Relaxed structures: Ti6PdAu

In Ti6PdAu, one Pd atom in 4 was replaced by Li, In or Pt. All runs used one cell of 32 atoms, in which the atoms and the lattice relaxed.

Li substituting for Pd in Ti6PdAu (Pm-3), 1 in 4, relaxed in r2SCAN:
{"group": "Im-3", "cell": {"a": 10.147}, "sites": [["Au", "8c", 0.25, 0.25, 0.25], ["Li", "2a", 0, 0, 0], ["Pd", "6b", 0, 0, 0.5], ["Ti", "24g", 0, 0.2513, 0.3746], ["Ti", "24g", 0, 0.255, 0.1241]]}

Li substituting for Pd in Ti6PdAu (Pm-3), 1 in 4, relaxed in PBEsol:
{"group": "Im-3", "cell": {"a": 10.056}, "sites": [["Au", "8c", 0.25, 0.25, 0.25], ["Li", "2a", 0, 0, 0], ["Pd", "6b", 0, 0, 0.5], ["Ti", "24g", 0, 0.2511, 0.3747], ["Ti", "24g", 0, 0.2549, 0.124]]}

Li substituting for Pd in Ti6PdAu (Pm-3), 1 in 4, relaxed in r2SCAN+SOC:
{"group": "Im-3", "cell": {"a": 10.137}, "sites": [["Au", "8c", 0.25, 0.25, 0.25], ["Li", "2a", 0, 0, 0], ["Pd", "6b", 0, 0, 0.5], ["Ti", "24g", 0, 0.2512, 0.3744], ["Ti", "24g", 0, 0.255, 0.1244]]}

In substituting for Pd in Ti6PdAu (Pm-3), 1 in 4, relaxed in r2SCAN:
{"group": "Im-3", "cell": {"a": 10.172}, "sites": [["Au", "8c", 0.25, 0.25, 0.25], ["In", "2a", 0, 0, 0], ["Pd", "6b", 0, 0, 0.5], ["Ti", "24g", 0, 0.2513, 0.3746], ["Ti", "24g", 0, 0.2571, 0.1248]]}

In substituting for Pd in Ti6PdAu (Pm-3), 1 in 4, relaxed in PBEsol:
{"group": "Im-3", "cell": {"a": 10.083}, "sites": [["Au", "8c", 0.25, 0.25, 0.25], ["In", "2a", 0, 0, 0], ["Pd", "6b", 0, 0, 0.5], ["Ti", "24g", 0, 0.251, 0.3748], ["Ti", "24g", 0, 0.2573, 0.1248]]}

In substituting for Pd in Ti6PdAu (Pm-3), 1 in 4, relaxed in r2SCAN+SOC:
{"group": "Im-3", "cell": {"a": 10.163}, "sites": [["Au", "8c", 0.25, 0.25, 0.25], ["In", "2a", 0, 0, 0], ["Pd", "6b", 0, 0, 0.5], ["Ti", "24g", 0, 0.2513, 0.3744], ["Ti", "24g", 0, 0.257, 0.125]]}

Pt substituting for Pd in Ti6PdAu (Pm-3), 1 in 4, relaxed in r2SCAN:
{"group": "Im-3", "cell": {"a": 10.122}, "sites": [["Au", "8c", 0.25, 0.25, 0.25], ["Pd", "6b", 0, 0, 0.5], ["Pt", "2a", 0, 0, 0], ["Ti", "24g", 0, 0.2485, 0.124], ["Ti", "24g", 0, 0.2497, 0.3763]]}

Pt substituting for Pd in Ti6PdAu (Pm-3), 1 in 4, relaxed in PBEsol:
{"group": "Im-3", "cell": {"a": 10.034}, "sites": [["Au", "8c", 0.25, 0.25, 0.25], ["Pd", "6b", 0, 0, 0.5], ["Pt", "2a", 0, 0, 0], ["Ti", "24g", 0, 0.2486, 0.1241], ["Ti", "24g", 0, 0.2497, 0.3763]]}

Pt substituting for Pd in Ti6PdAu (Pm-3), 1 in 4, relaxed in r2SCAN+SOC:
{"group": "Im-3", "cell": {"a": 10.112}, "sites": [["Au", "8c", 0.25, 0.25, 0.25], ["Pd", "6b", 0, 0, 0.5], ["Pt", "2a", 0, 0, 0], ["Ti", "24g", 0, 0.2484, 0.1242], ["Ti", "24g", 0, 0.2497, 0.3761]]}
